Triclinic Au4Se4BrCl3 from first principles

Au4Se4BrCl3 was built from AuSCl (P-1) by replacing S by Se, then replacing 25% of the Cl by Br in an ordered pattern.

r2SCAN+D3(BJ): meta-GGA DFT, gave the structure
HSE06+D3(BJ): hybrid DFT, relaxed for itself
rVV10: plane-wave DFT, relaxed for itself

Computing times, on virtual CPUs of a shared AMD EPYC server
Method | k-points | One run
r2SCAN+D3(BJ) | 4×4×3 | 3.4 min on 1 CPU
rVV10 | 4×4×3 | 2.2 min on 1 CPU
HSE06+D3(BJ) | 3×3×2 | 1.9 min on 2 CPUs
One run is the wall time to compute the 12-atom cell from scratch, at fixed geometry with those k-points, plus any analysis of its bands, orbitals and charges, which differs between methods. Semilocal runs correct the energies, forces and stresses of HSE06+D3(BJ) for a coarse k-mesh, and a single run's time leaves them out.

The formation energy's elemental references include the Br2 molecule. HSE06+D3(BJ): In tests on layered crystals, this functional made a layer's own lattice about 1% too small, and put the layers about 3% too close. The HSE06+D3(BJ) k-mesh is coarse, which can put its gap about 0.05 eV off.

Property | r2SCAN+D3(BJ) | HSE06+D3(BJ) | rVV10
Band gap (eV) | 0.61 | 1.13 | 0.36
Formation energy (eV/atom) | −0.261 | −0.168 | −0.242
Volume per atom (Å³) | 26.64 | 25.76 | 27.46
Bulk modulus (GPa) | n/a | 25 | 23
Harmonic-mean electron mass (m_e) | 0.300 | 0.314 | 0.253

In r2SCAN+D3(BJ) the gap is indirect; the valence edge is mainly Au d, Au s and Se p; the conduction edge is mainly Se p, Au d and Cl p.

At 0 K, r2SCAN+D3(BJ) finds no imaginary vibration at the zone centre.

The crystal is triclinic, P1 (No. 1), with a = 6.029 Å, b = 7.249 Å, c = 7.779 Å, α = 80.7°, β = 81.1°, γ = 73.6°. Its sites are Se (0.340, 0.136, 0.968), (0.844, 0.640, 0.464), (0.657, 0.859, 0.034), (0.159, 0.362, 0.534); Br (0.784, 0.336, 0.975); Cl (0.293, 0.822, 0.470), (0.211, 0.671, 0.027), (0.710, 0.178, 0.528); Au (0.001, 0.995, 0.002), (0.502, 0.501, 0.499), (0.250, 0.248, 0.252), (0.751, 0.752, 0.748).